Relaxed structures: ZnTe

One point defect at a time was put into strained ZnTe: Zn vacancy; H interstitial. The perfect cell has 32 atoms. Its lattice was held, and the atoms relaxed.

ZnTe (I-4m2), under +1.6% of biaxial strain in the (001) plane, relaxed in PBEsol (GPAW):
{"group": "I-4m2", "cell": {"a": 4.36, "c": 5.926}, "sites": [["Te", "2d", 0, 0.5, 0.75], ["Zn", "2b", 0, 0, 0.5]]}

A neutral Zn vacancy in ZnTe (I-4m2), under +1.6% of biaxial strain in the (001) plane, 32-atom cell, relaxed in PBEsol (GPAW):
{"group": "I-42m", "cell": {"a": 12.331, "c": 11.853}, "sites": [["Te", "8i", 0.1178, 0.1178, 0.3857], ["Te", "8i", 0.1245, 0.1245, 0.8725], ["Te", "16j", 0.1258, 0.3741, 0.1254], ["Zn", "2a", 0, 0, 0], ["Zn", "4c", 0, 0.5, 0], ["Zn", "8i", 0.2478, 0.2478, 0.4941], ["Zn", "16j", 0.0048, 0.2466, 0.2552]]}

A neutral H interstitial in ZnTe (I-4m2), under +1.6% of biaxial strain in the (001) plane, 32-atom cell, spin-polarized, relaxed in PBEsol (GPAW):
33
Lattice="0 8.7197 5.9264 8.7197 0 -5.9264 0 8.7197 -5.9264" pbc="T T T"
Zn 4.402 8.73 -8.854
Zn 8.713 4.321 -8.848
Te 6.665 8.73 -7.488
Te 6.529 4.376 -7.39
Te 2.204 8.73 -7.381
Te 6.529 13.083 -7.39
Zn 2.172 6.544 -5.906
Zn 6.549 6.588 -5.947
Zn 2.172 10.915 -5.906
Zn 6.549 10.871 -5.947
Te 8.688 2.29 -4.46
Te 8.688 15.169 -4.46
Te 4.356 2.193 -4.413
Te 4.37 6.573 -4.448
Te 8.71 6.565 -4.43
Te 4.37 10.886 -4.448
Te 8.71 10.894 -4.43
Te 4.356 15.266 -4.413
H 1.532 8.73 -4.181
Zn 0.203 8.73 -3.093
Zn 4.37 4.393 -2.968
Zn 4.37 13.066 -2.969
Zn 8.713 4.418 -2.921
Zn 4.367 8.73 -2.931
Te 2.194 4.374 -1.476
Te 6.561 8.73 -1.462
Te 2.194 13.085 -1.476
Te 2.235 8.73 -1.388
Zn 2.179 6.523 0.041
Zn 6.504 6.543 0.004
Zn 2.179 10.936 0.041
Zn 6.504 10.916 0.004
Zn 0.028 8.73 2.987
